Trigonal Cr3Pd5Pb2 from first principles

The starting structure is that of Mn3Pd5Sn2 (R-3m), with Mn replaced by Cr, and Sn replaced by Pb.

Method
VASP relaxed the atoms and the lattice in PBE, with PBE PAW potentials (Cr_pv, Pd, Pb_d), a 520 eV cutoff, Gaussian smearing of 0.1 eV and 7×7×7 k-points along the computed cell's own vectors. The spins are collinear and spin–orbit coupling is left out, so no moment has an orbital part. An atom's moment is the part within a sphere round it, so the atoms' moments needn't add up to the cell's. In a test, such moments on V to Ni lay typically 0.2 to 0.4 μB from measured ordered moments. In a test, a search of spin orders like the one below ended with antiparallel spins for three in four known antiferromagnets, and with parallel ones for seven in eight ferromagnets.

Computing times, on virtual CPUs of a shared server
Method | k-points | Work | Runs | Total CPU time
PBE (VASP) | 7×7×7 | 1 cell of 20 atoms, relaxed | 6 | 25 h
A total includes any relaxation, mostly from another method's geometry, and further runs for band edges, spin states, other properties or references, whose cells and meshes can differ.

The PBE formation energy is against the pure elements, each relaxed by the same method, and has no fitted corrections. In a test on known compounds, such values lay typically 0.05 eV per atom from measured enthalpies, and over 0.18 in one case of ten. It doesn't show whether the crystal is stable against other compounds.

Results
Net spin moment of the 20-atom cell: PBE gives 0.47 μB
Formation energy: PBE gives 0.012 eV/atom
Volume: PBE gives 17.14 Å³ per atom

In PBE the state given has antiparallel spins that don't cancel, and no gap or one of under 0.1 eV. Its spins started with sizes of 3 μB on Cr. The crystal was first relaxed from a start with parallel spins, and two other patterns of signs were then tried at that geometry. The lower lay 96 meV per atom of Cr below the first state, so it was relaxed in its turn and is the one given. The first had parallel spins, with a net moment of 23.39 μB for this cell. An order that wasn't tried may lie lower. The relaxation kept the symmetry of the atoms and their starting spins. Any distortions of under 0.02 Å were then averaged out.

Structure
The crystal is trigonal (R-3m). Its 20-atom cell in extended XYZ format, in Å:
20
Lattice="4.5792 0 0 -2.2896 -3.9657 0 0 2.6438 -18.8803" pbc="T T T"
Cr 2.29 -1.322 -13.266
Cr 0 0 -5.614
Cr 2.29 1.322 -9.44
Cr 0 0 -17.134
Cr 2.29 -1.322 -1.746
Cr 0 0 0
Pd 0 0 -14.225
Pd 0 -2.644 -6.563
Pd 2.29 -1.322 -10.386
Pd 2.29 1.322 -18.019
Pd 0 0 -2.698
Pd 2.29 -1.322 -16.182
Pd 0 0 -8.494
Pd 2.29 1.322 -12.318
Pd 0 -2.644 -0.861
Pd 2.29 -1.322 -4.655
Pb 0 -2.644 -3.697
Pb 2.29 -1.322 -7.521
Pb 0 0 -11.359
Pb 2.29 1.322 -15.183

Spin moments in μB, in the same order of atoms:
PBE: 3.61 3.61 −3.59 −3.44 −3.44 3.48 0.07 0.06 −0.04 −0.04 0.02 0.02 −0.04 0.06 −0.04 0.07 0.00 0.00 0.00 0.00